Relaxed structures: MgLaNi4

In MgLaNi4, every Mg atom was replaced by Sc or Sr. Each began in the structure of MgLaNi4, and the atoms and the lattice relaxed within its symmetry.

MgLaNi4 (F-43m), relaxed in LDA (VASP):
{"group": "F-43m", "cell": {"a": 6.951}, "sites": [["La", "4a", 0, 0, 0], ["Mg", "4c", 0.25, 0.25, 0.25], ["Ni", "16e", 0.1234, 0.1234, 0.6234]]}

MgLaNi4 (F-43m), relaxed in vdW-DF2 (VASP):
{"group": "F-43m", "cell": {"a": 7.337}, "sites": [["La", "4a", 0, 0, 0], ["Mg", "4c", 0.25, 0.25, 0.25], ["Ni", "16e", 0.1228, 0.1228, 0.6228]]}

MgLaNi4 (F-43m), relaxed in r2SCAN+rVV10 (VASP):
{"group": "F-43m", "cell": {"a": 7.05}, "sites": [["La", "4a", 0, 0, 0], ["Mg", "4c", 0.25, 0.25, 0.25], ["Ni", "16e", 0.1231, 0.1231, 0.6231]]}

ScLaNi4 (F-43m), relaxed in vdW-DF2 (VASP):
{"group": "F-43m", "cell": {"a": 7.355}, "sites": [["La", "4a", 0, 0, 0], ["Ni", "16e", 0.1233, 0.1233, 0.6233], ["Sc", "4c", 0.25, 0.25, 0.25]]}

SrLaNi4 (F-43m), relaxed in PBEsol (our DFT code):
{"group": "F-43m", "cell": {"a": 7.245}, "sites": [["La", "4a", 0, 0, 0], ["Ni", "16e", 0.1253, 0.1253, 0.6253], ["Sr", "4c", 0.25, 0.25, 0.25]]}

SrLaNi4 (F-43m), relaxed in LDA (VASP):
{"group": "F-43m", "cell": {"a": 7.162}, "sites": [["La", "4a", 0, 0, 0], ["Ni", "16e", 0.1252, 0.1252, 0.6252], ["Sr", "4c", 0.25, 0.25, 0.25]]}

SrLaNi4 (F-43m), relaxed in vdW-DF2 (VASP):
{"group": "F-43m", "cell": {"a": 7.632}, "sites": [["La", "4a", 0, 0, 0], ["Ni", "16e", 0.1252, 0.1252, 0.6252], ["Sr", "4c", 0.25, 0.25, 0.25]]}

SrLaNi4 (F-43m), relaxed in r2SCAN+rVV10 (VASP):
{"group": "F-43m", "cell": {"a": 7.29}, "sites": [["La", "4a", 0, 0, 0], ["Ni", "16e", 0.1253, 0.1253, 0.6253], ["Sr", "4c", 0.25, 0.25, 0.25]]}
